Relaxed structures: TaNbP2

In TaNbP2, a fraction x of the P atoms was replaced by As. Every composition used one cell of 12 atoms with 6 of these sites, and the atoms and the lattice relaxed.

TaNbP2 (Cm), relaxed in LDA (GPAW):
{"group": "Cm", "cell": {"a": 11.692, "b": 3.291, "c": 9.902, "beta": 106.35}, "sites": [["Nb", "2a", 0.25, 0.5, 0.4168], ["Nb", "2a", 0.5, 0, 0.8334], ["Nb", "2a", 0.5, 0, 0.4998], ["P", "2a", 0.1671, 0, 0.2227], ["P", "2a", 0.1677, 0, 0.8892], ["P", "2a", 0.1678, 0, 0.556], ["P", "2a", 0.4171, 0.5, 0.9724], ["P", "2a", 0.4174, 0.5, 0.3058], ["P", "2a", 0.4176, 0.5, 0.6391], ["Ta", "2a", 0.2499, 0.5, 0.0835], ["Ta", "2a", 0.2503, 0.5, 0.7499], ["Ta", "2a", 0.4995, 0, 0.1661]]}

Ta3Nb3AsP5 (Cm), relaxed in r2SCAN (VASP):
{"group": "Cm", "cell": {"a": 11.954, "b": 3.338, "c": 10.094, "beta": 106.32}, "sites": [["As", "2a", 0.4187, 0.5, 0.9728], ["Nb", "2a", 0.0032, 0.5, 0.8282], ["Nb", "2a", 0.2499, 0.5, 0.4176], ["Nb", "2a", 0.4993, 0, 0.4995], ["P", "2a", 0.1664, 0, 0.5547], ["P", "2a", 0.1667, 0, 0.2242], ["P", "2a", 0.1691, 0, 0.8885], ["P", "2a", 0.4156, 0.5, 0.3062], ["P", "2a", 0.4167, 0.5, 0.6376], ["Ta", "2a", 0.0016, 0.5, 0.1739], ["Ta", "2a", 0.2479, 0.5, 0.0856], ["Ta", "2a", 0.249, 0.5, 0.746]]}

Ta3Nb3AsP5 (Cm), relaxed in PBEsol (VASP):
{"group": "Cm", "cell": {"a": 11.81, "b": 3.322, "c": 10.053, "beta": 106.46}, "sites": [["As", "2a", 0.4193, 0.5, 0.9728], ["Nb", "2a", 0.0029, 0.5, 0.8278], ["Nb", "2a", 0.2496, 0.5, 0.4176], ["Nb", "2a", 0.499, 0, 0.4993], ["P", "2a", 0.1665, 0, 0.5543], ["P", "2a", 0.1673, 0, 0.2249], ["P", "2a", 0.1694, 0, 0.8885], ["P", "2a", 0.4158, 0.5, 0.3069], ["P", "2a", 0.4171, 0.5, 0.6375], ["Ta", "2a", 0.0013, 0.5, 0.1741], ["Ta", "2a", 0.2475, 0.5, 0.0855], ["Ta", "2a", 0.2486, 0.5, 0.7456]]}

TaNbAsP (Cm), relaxed in r2SCAN (VASP):
{"group": "Cm", "cell": {"a": 12.093, "b": 3.377, "c": 10.208, "beta": 106.52}, "sites": [["As", "2a", 0.1648, 0, 0.2224], ["As", "2a", 0.4181, 0.5, 0.9714], ["As", "2a", 0.4204, 0.5, 0.64], ["Nb", "2a", 0.0021, 0.5, 0.495], ["Nb", "2a", 0.0073, 0.5, 0.8364], ["Nb", "2a", 0.25, 0.5, 0.4203], ["P", "2a", 0.1675, 0, 0.5551], ["P", "2a", 0.1703, 0, 0.8888], ["P", "2a", 0.413, 0.5, 0.3053], ["Ta", "2a", 0.2464, 0.5, 0.747], ["Ta", "2a", 0.25, 0.5, 0.0809], ["Ta", "2a", 0.4943, 0, 0.1722]]}

TaNbAsP (Cm), relaxed in PBEsol (VASP):
{"group": "Cm", "cell": {"a": 11.948, "b": 3.358, "c": 10.173, "beta": 106.61}, "sites": [["As", "2a", 0.1653, 0, 0.2232], ["As", "2a", 0.4185, 0.5, 0.9714], ["As", "2a", 0.421, 0.5, 0.64], ["Nb", "2a", 0.0017, 0.5, 0.4944], ["Nb", "2a", 0.007, 0.5, 0.836], ["Nb", "2a", 0.2498, 0.5, 0.4204], ["P", "2a", 0.1676, 0, 0.5549], ["P", "2a", 0.1706, 0, 0.8889], ["P", "2a", 0.413, 0.5, 0.3059], ["Ta", "2a", 0.2461, 0.5, 0.7467], ["Ta", "2a", 0.2496, 0.5, 0.0809], ["Ta", "2a", 0.494, 0, 0.1721]]}

TaNbAsP (Cm), relaxed in LDA (GPAW):
{"group": "Cm", "cell": {"a": 11.872, "b": 3.338, "c": 10.101, "beta": 106.58}, "sites": [["As", "2a", 0.1654, 0, 0.2232], ["As", "2a", 0.4185, 0.5, 0.9715], ["As", "2a", 0.4209, 0.5, 0.64], ["Nb", "2a", 0.0017, 0.5, 0.4946], ["Nb", "2a", 0.0068, 0.5, 0.8359], ["Nb", "2a", 0.2498, 0.5, 0.4202], ["P", "2a", 0.1676, 0, 0.555], ["P", "2a", 0.1705, 0, 0.8889], ["P", "2a", 0.4132, 0.5, 0.3058], ["Ta", "2a", 0.2462, 0.5, 0.7468], ["Ta", "2a", 0.2495, 0.5, 0.081], ["Ta", "2a", 0.4942, 0, 0.1719]]}

Ta3Nb3As5P (Cm), relaxed in PBEsol (VASP):
{"group": "Cm", "cell": {"a": 12.053, "b": 3.4, "c": 10.292, "beta": 106.57}, "sites": [["As", "2a", 0.1663, 0, 0.2245], ["As", "2a", 0.1684, 0, 0.8877], ["As", "2a", 0.4154, 0.5, 0.9704], ["As", "2a", 0.4171, 0.5, 0.3085], ["As", "2a", 0.4205, 0.5, 0.6386], ["Nb", "2a", 0.006, 0.5, 0.5019], ["Nb", "2a", 0.2475, 0.5, 0.4217], ["Nb", "2a", 0.4997, 0, 0.8335], ["P", "2a", 0.169, 0, 0.5558], ["Ta", "2a", 0.248, 0.5, 0.7422], ["Ta", "2a", 0.2494, 0.5, 0.0842], ["Ta", "2a", 0.4971, 0, 0.1658]]}

TaNbAs2 (Cm), relaxed in PBEsol (VASP):
{"group": "Cm", "cell": {"a": 12.099, "b": 3.429, "c": 10.33, "beta": 106.53}, "sites": [["As", "2a", 0.1675, 0, 0.2228], ["As", "2a", 0.1679, 0, 0.8892], ["As", "2a", 0.1682, 0, 0.5559], ["As", "2a", 0.4175, 0.5, 0.9724], ["As", "2a", 0.4178, 0.5, 0.3061], ["As", "2a", 0.4181, 0.5, 0.6392], ["Nb", "2a", 0.2496, 0.5, 0.4167], ["Nb", "2a", 0.4995, 0, 0.8334], ["Nb", "2a", 0.4997, 0, 0.4999], ["Ta", "2a", 0.2496, 0.5, 0.0834], ["Ta", "2a", 0.2499, 0.5, 0.7496], ["Ta", "2a", 0.499, 0, 0.166]]}
